Orthorhombic MgPdAu6 from first principles

The starting structure is a calculated one from the Alexandria database (agm005750407).

r2SCAN: meta-GGA DFT (our DFT code), gave the structure
PBEsol: plane-wave DFT (our DFT code), relaxed for itself
PET-OMAD-S: machine-learned potential, relaxed for itself

Computing times, on virtual CPUs of a shared Intel Xeon server
Method | k-points | One run
r2SCAN (our DFT code) | 9×9×9 | 84 s on 2 CPUs
r2SCAN (VASP) | 9×9×9 | not given
PBEsol (our DFT code) | 9×9×9 | 2.1 min on 1 CPU
MGGAC (VASP) | 9×9×9 | not given
HSE06 (our DFT code) | 9×9×9 | 80 s on 16 CPUs
PET-OMAD-S | n/a | under 1 s on 1 CPU
One run is the wall time to compute the 8-atom cell from scratch, at fixed geometry with those k-points, plus any analysis of its bands, orbitals and charges, which differs between methods.

The density of states is a broadened average over interpolated bands, and can be 20% or more from the value at the Fermi level itself.

The crystal is orthorhombic (Fmmm). Its primitive cell in extended XYZ format, in Å:
8
Lattice="0 4.0641 5.8103 2.8898 0 5.8103 2.8898 4.0641 0" pbc="T T T"
Mg 0 0 0
Pd 2.89 4.064 5.81
Au 2.89 4.064 2.923
Au 2.89 4.064 8.698
Au 1.445 2.032 1.418
Au 4.335 6.096 10.203
Au 1.445 2.032 4.393
Au 4.335 6.096 7.228

At 0 K, PBEsol finds no imaginary vibration at the zone centre.

Property | r2SCAN | PBEsol | PET-OMAD-S
Formation energy (eV/atom) | −0.252 | −0.249 | −0.248
Volume per atom (Å³) | 17.06 | 16.62 | 16.53
Bulk modulus (GPa) | n/a | 158 | 152
Density of states at E_F (states/eV per atom) | 0.29 | 0.31 | n/a
Shear modulus (GPa) | n/a | 36 | 35
Debye temperature from elasticity (K) | n/a | 196 | 193
Highest phonon at Γ (cm⁻¹) | n/a | 240 | 236

It has no band gap in r2SCAN. It has none in HSE06 either. The force field EAM disagrees on the highest TO phonon at Γ, giving 318 cm⁻¹.